Computed properties of BiGe2GaSe5 (P3m1)

BiGe2GaSe5 was derived from ScGe2SbTe5 (P3m1; itself made from Ge2Sb2Te5 by substitution) by replacing Sb by Ga, then replacing Te by Se, then replacing Sc by Bi.

Structure relaxed by rVV10 in our DFT code. Also run on that structure: the hybrid HSE06 (VASP).

Computing times, on virtual CPUs of a shared Intel Xeon (Granite Rapids) server
Method | k-points | One run
rVV10 (our DFT code) | 9×9×2 | 2.5 min on 1 CPU
r2SCAN (GPAW) | 9×9×2 | not given
HSE06 (VASP) | 5×5×1 | not given
One run is the wall time to compute the 9-atom cell from scratch, at fixed geometry with those k-points, plus any analysis of its bands, orbitals and charges, which differs between methods.

A machine-learned potential finds that this structure, once disturbed, distorts and gains at least 28 meV per atom. The HSE06 k-mesh misses a band edge, which was reached by a step of 0.48 eV along the rVV10 bands. Spin-orbit coupling is left out of the properties listed below, though the crystal holds Bi. The geometry comes from the rVV10 functional, which tends to make lattice constants too large, by up to about 3%.

The crystal is trigonal (P3m1). Its primitive cell in JSON:
{"lattice_angstrom": [[-2.0171, -3.4938, 0.0], [4.0343, 0.0, 0.0], [0.0, 0.0, 16.0461]], "species": ["Bi", "Ge", "Ge", "Ga", "Se", "Se", "Se", "Se", "Se"], "fractional": [[0.0, 0.0, 0.3273], [0.3333, 0.6667, 0.0961], [0.6667, 0.3333, 0.8884], [0.0, 0.0, 0.677], [0.0, 0.0, 0.9918], [0.6667, 0.3333, 0.1969], [0.3333, 0.6667, 0.7883], [0.3333, 0.6667, 0.4314], [0.6667, 0.3333, 0.6028]]}

Ga has 6 Se at 2.62 to 2.94 Å; Ge has 6 Se at 2.83 to 2.87 Å; Bi has 6 Se at 2.87 to 3.13 Å.

Method | Band gap (eV) | Formation energy (eV/atom) | Volume per atom (Å³)
rVV10 | 0.16 | −0.312 | 25.13
HSE06 | 0.59 | n/a | n/a